Relaxed structures: In2ZrBr2I4

In In2ZrBr2I4, every Zr atom was replaced by Ti, Sn or Hf. Each began in the structure of In2ZrBr2I4, and the atoms and the lattice relaxed within its symmetry.

In2ZrBr2I4 (C2/m), unstable to distortion according to a learned potential, relaxed in PBEsol (VASP):
{"group": "C2/m", "cell": {"a": 12.947, "b": 7.884, "c": 7.901, "beta": 126.97}, "sites": [["Br", "4i", 0.2417, 0, 0.1546], ["I", "8j", 0.0493, 0.253, 0.2986], ["In", "4i", 0.2362, 0, 0.7223], ["Zr", "2a", 0, 0, 0]]}

In2ZrBr2I4 (C2/m), unstable to distortion according to a learned potential, relaxed in r2SCAN (VASP):
{"group": "C2/m", "cell": {"a": 13.38, "b": 8.102, "c": 8.1, "beta": 127.22}, "sites": [["Br", "4i", 0.2358, 0, 0.1538], ["I", "8j", 0.0481, 0.2498, 0.2943], ["In", "4i", 0.2402, 0, 0.7179], ["Zr", "2a", 0, 0, 0]]}

In2TiBr2I4 (C2/m), unstable to distortion according to a learned potential, relaxed in PBEsol (VASP):
{"group": "C2/m", "cell": {"a": 12.612, "b": 7.725, "c": 7.761, "beta": 127.81}, "sites": [["Br", "4i", 0.2399, 0, 0.3141], ["I", "8j", 0.0446, 0.2492, 0.7994], ["In", "4i", 0.2392, 0, 0.7426], ["Ti", "2a", 0, 0, 0]]}

In2TiBr2I4 (C2/m), unstable to distortion according to a learned potential, relaxed in r2SCAN (VASP):
{"group": "C2/m", "cell": {"a": 13.005, "b": 7.942, "c": 7.967, "beta": 127.43}, "sites": [["Br", "4i", 0.2326, 0, 0.3032], ["I", "8j", 0.0431, 0.2461, 0.8009], ["In", "4i", 0.2424, 0, 0.7597], ["Ti", "2a", 0, 0, 0]]}

In2SnBr2I4 (C2/m), unstable to distortion according to a learned potential, relaxed in PBEsol (VASP):
{"group": "C2/m", "cell": {"a": 12.784, "b": 7.909, "c": 8.42, "beta": 130.9}, "sites": [["Br", "4i", 0.2271, 0.5, 0.6895], ["I", "8j", 0.0259, 0.2525, 0.7859], ["In", "4i", 0.231, 0.5, 0.3265], ["Sn", "2a", 0, 0, 0]]}

In2SnBr2I4 (C2/m), unstable to distortion according to a learned potential, relaxed in r2SCAN (VASP):
{"group": "C2/m", "cell": {"a": 13.195, "b": 8.122, "c": 8.651, "beta": 130.76}, "sites": [["Br", "4i", 0.2356, 0.5, 0.7737], ["I", "8j", 0.0245, 0.2477, 0.2587], ["In", "4i", 0.2254, 0.5, 0.1246], ["Sn", "2a", 0, 0, 0]]}

In2HfBr2I4 (C2/m), unstable to distortion according to a learned potential, relaxed in HSE06 (VASP):
{"group": "C2/m", "cell": {"a": 13.562, "b": 8.145, "c": 8.155, "beta": 126.72}, "sites": [["Br", "4i", 0.2275, 0, 0.3093], ["Hf", "2a", 0, 0, 0], ["I", "8j", 0.0484, 0.2463, 0.8073], ["In", "4i", 0.2416, 0, 0.7693]]}

In2HfBr2I4 (C2/m), unstable to distortion according to a learned potential, relaxed in PBEsol (VASP):
{"group": "C2/m", "cell": {"a": 12.941, "b": 7.876, "c": 7.902, "beta": 127.54}, "sites": [["Br", "4i", 0.242, 0, 0.1618], ["Hf", "2a", 0, 0, 0], ["I", "8j", 0.047, 0.2518, 0.2952], ["In", "4i", 0.2399, 0, 0.7294]]}

In2HfBr2I4 (C2/m), unstable to distortion according to a learned potential, relaxed in r2SCAN (VASP):
{"group": "C2/m", "cell": {"a": 13.302, "b": 8.081, "c": 8.097, "beta": 127.3}, "sites": [["Br", "4i", 0.2355, 0, 0.3117], ["Hf", "2a", 0, 0, 0], ["I", "8j", 0.0457, 0.2485, 0.801], ["In", "4i", 0.242, 0, 0.7623]]}

In2TiBr2I4 (C2/m), held on the lattice of In2ZrBr2I4, relaxed in HSE06 (VASP):
{"group": "C2/m", "cell": {"a": 13.63, "b": 8.167, "c": 8.159, "beta": 126.51}, "sites": [["Br", "4i", 0.2155, 0, 0.1341], ["I", "8j", 0.0471, 0.2395, 0.2804], ["In", "4i", 0.2368, 0, 0.6965], ["Ti", "2a", 0, 0, 0]]}

In2TiBr2I4 (C2/m), held on the lattice of In2ZrBr2I4, relaxed in PBEsol (VASP):
{"group": "C2/m", "cell": {"a": 12.944, "b": 7.886, "c": 7.9, "beta": 126.98}, "sites": [["Br", "4i", 0.2295, 0, 0.145], ["I", "8j", 0.0479, 0.2461, 0.2881], ["In", "4i", 0.235, 0, 0.7129], ["Ti", "2a", 0, 0, 0]]}

In2TiBr2I4 (C2/m), held on the lattice of In2ZrBr2I4, relaxed in r2SCAN (VASP):
{"group": "C2/m", "cell": {"a": 13.373, "b": 8.102, "c": 8.099, "beta": 127.22}, "sites": [["Br", "4i", 0.2244, 0, 0.1487], ["I", "8j", 0.0453, 0.2429, 0.2836], ["In", "4i", 0.2392, 0, 0.7049], ["Ti", "2a", 0, 0, 0]]}
